Relaxed structures: RuVCN

In RuVCN, one V atom in 8 (next to 6 N) was replaced by Sb or W. All runs used one cell of 32 atoms, in which the atoms and the lattice relaxed.

Sb substituting for V (next to 6 N) in RuVCN (P3m1), 1 in 8, relaxed in r2SCAN (VASP):
{"group": "P3m1", "cell": {"a": 5.704, "c": 10.917}, "sites": [["C", "1b", "1/3", "2/3", 0.6152], ["C", "1b", "1/3", "2/3", 0.8784], ["C", "3d", 0.3319, 0.166, 0.6231], ["C", "3d", 0.3363, 0.1682, 0.8793], ["N", "1c", "2/3", "1/3", 0.1464], ["N", "1c", "2/3", "1/3", 0.3734], ["N", "3d", 0.1726, 0.3451, 0.1404], ["N", "3d", 0.173, 0.346, 0.3842], ["Ru", "1a", 0, 0, 0.7402], ["Ru", "1a", 0, 0, 0.9805], ["Ru", "3d", 0.0013, 0.5007, 0.9908], ["Ru", "3d", 0.5006, 0.0012, 0.7432], ["Sb", "1a", 0, 0, 0.2502], ["V", "1a", 0, 0, 0.4982], ["V", "3d", 0.0079, 0.5039, 0.4966], ["V", "3d", 0.5023, 0.0045, 0.2482]]}

Sb substituting for V (next to 6 N) in RuVCN (P3m1), 1 in 8, relaxed in PBEsol (VASP):
{"group": "P3m1", "cell": {"a": 5.651, "c": 10.864}, "sites": [["C", "1b", "1/3", "2/3", 0.6184], ["C", "1b", "1/3", "2/3", 0.8774], ["C", "3d", 0.3324, 0.1662, 0.6227], ["C", "3d", 0.3355, 0.1677, 0.8769], ["N", "1c", "2/3", "1/3", 0.1458], ["N", "1c", "2/3", "1/3", 0.3738], ["N", "3d", 0.1736, 0.3471, 0.1382], ["N", "3d", 0.1739, 0.3478, 0.3839], ["Ru", "1a", 0, 0, 0.7412], ["Ru", "1a", 0, 0, 0.9825], ["Ru", "3d", 0.0009, 0.5004, 0.9926], ["Ru", "3d", 0.5002, 0.0003, 0.7439], ["Sb", "1a", 0, 0, 0.2515], ["V", "1a", 0, 0, 0.499], ["V", "3d", 0.0039, 0.502, 0.4968], ["V", "3d", 0.5015, 0.0031, 0.2486]]}

W substituting for V (next to 6 N) in RuVCN (P3m1), 1 in 8, relaxed in r2SCAN (VASP):
{"group": "P3m1", "cell": {"a": 5.659, "c": 10.871}, "sites": [["C", "1b", "1/3", "2/3", 0.6232], ["C", "1b", "1/3", "2/3", 0.8795], ["C", "3d", 0.3336, 0.1668, 0.617], ["C", "3d", 0.3339, 0.1669, 0.8787], ["N", "1c", "2/3", "1/3", 0.1476], ["N", "1c", "2/3", "1/3", 0.3787], ["N", "3d", 0.1673, 0.3347, 0.376], ["N", "3d", 0.1706, 0.3411, 0.1437], ["Ru", "1a", 0, 0, 0.7431], ["Ru", "1a", 0, 0, 0.9887], ["Ru", "3d", 0.0004, 0.5002, 0.7433], ["Ru", "3d", 0.0007, 0.5004, 0.9913], ["V", "1a", 0, 0, 0.4992], ["V", "3d", 0.501, 0.0021, 0.25], ["V", "3d", 0.5031, 0.0063, 0.4961], ["W", "1a", 0, 0, 0.2518]]}

W substituting for V (next to 6 N) in RuVCN (P3m1), 1 in 8, relaxed in PBEsol (VASP):
{"group": "P3m1", "cell": {"a": 5.609, "c": 10.811}, "sites": [["C", "1b", "1/3", "2/3", 0.6202], ["C", "1b", "1/3", "2/3", 0.8776], ["C", "3d", 0.3337, 0.1669, 0.6184], ["C", "3d", 0.3342, 0.1671, 0.8776], ["N", "1c", "2/3", "1/3", 0.1459], ["N", "1c", "2/3", "1/3", 0.3769], ["N", "3d", 0.1676, 0.3353, 0.3757], ["N", "3d", 0.1708, 0.3416, 0.1427], ["Ru", "1a", 0, 0, 0.7435], ["Ru", "1a", 0, 0, 0.9903], ["Ru", "3d", 0.0002, 0.5001, 0.7441], ["Ru", "3d", 0.0008, 0.5004, 0.9937], ["V", "1a", 0, 0, 0.4987], ["V", "3d", 0.5009, 0.0018, 0.2503], ["V", "3d", 0.5014, 0.0028, 0.4961], ["W", "1a", 0, 0, 0.2513]]}
